Relaxed structures: CdCO3

In CdCO3, every Cd atom was replaced by Mg, Ca or Zn. Each began in the structure of CdCO3, and the atoms and the lattice relaxed within its symmetry.

CaCO3 (R-3c), relaxed in LDA (CP2K):
{"group": "R-3c", "cell": {"a": 4.968, "c": 16.531}, "sites": [["C", "6a", 0, 0, 0.25], ["Ca", "6b", 0, 0, 0], ["O", "18e", 0, 0.2591, 0.75]]}

ZnCO3 (R-3c), relaxed in PBE (VASP):
{"group": "R-3c", "cell": {"a": 4.72, "c": 15.255}, "sites": [["C", "6a", 0, 0, 0.25], ["O", "18e", 0, 0.2751, 0.25], ["Zn", "6b", 0, 0, 0]]}

ZnCO3 (R-3c), held on the lattice of CdCO3, relaxed in PBE (VASP):
{"group": "R-3c", "cell": {"a": 5.013, "c": 16.631}, "sites": [["C", "6a", 0, 0, 0.25], ["O", "18e", 0, 0.262, 0.75], ["Zn", "6b", 0, 0, 0]]}

ZnCO3 (R-3c), held on the lattice of CdCO3, relaxed in LDA (CP2K):
{"group": "R-3c", "cell": {"a": 4.934, "c": 15.844}, "sites": [["C", "6a", 0, 0, 0.25], ["O", "18e", 0, 0.2641, 0.75], ["Zn", "6b", 0, 0, 0]]}
